Relaxed structures: CoAlGe

The Ge and Al atoms of CoAlGe were arranged in different patterns on the sites that they share. All patterns used one cell of 12 atoms with 8 of these sites, and the atoms and the lattice relaxed.

CoAlGe (I-4m2), relaxed in r2SCAN (VASP):
{"group": "I-4m2", "cell": {"a": 3.936, "c": 5.556}, "sites": [["Al", "2c", 0, 0.5, 0.25], ["Co", "2a", 0, 0, 0], ["Ge", "2d", 0, 0.5, 0.75]]}

CoAlGe (I-4m2), relaxed in PBEsol (VASP):
{"group": "I-4m2", "cell": {"a": 3.933, "c": 5.549}, "sites": [["Al", "2c", 0, 0.5, 0.25], ["Co", "2a", 0, 0, 0], ["Ge", "2d", 0, 0.5, 0.75]]}

CoAlGe (P42/mmc), relaxed in r2SCAN (VASP):
{"group": "P4_2/mmc", "cell": {"a": 3.914, "c": 5.641}, "sites": [["Al", "2f", 0.5, 0.5, 0.25], ["Co", "2c", 0, 0.5, 0], ["Ge", "2e", 0, 0, 0.25]]}

CoAlGe (P42/mmc), relaxed in PBEsol (VASP):
{"group": "P4_2/mmc", "cell": {"a": 3.911, "c": 5.632}, "sites": [["Al", "2f", 0.5, 0.5, 0.25], ["Co", "2c", 0, 0.5, 0], ["Ge", "2e", 0, 0, 0.25]]}

CoAlGe (Imma), relaxed in PBEsol (VASP):
{"group": "Imma", "cell": {"a": 5.624, "b": 11.227, "c": 5.491}, "sites": [["Al", "8g", 0.25, 0.1287, 0.25], ["Co", "4a", 0, 0, 0], ["Co", "4e", 0, 0.25, 0.5212], ["Ge", "8g", 0.25, 0.1181, 0.75]]}
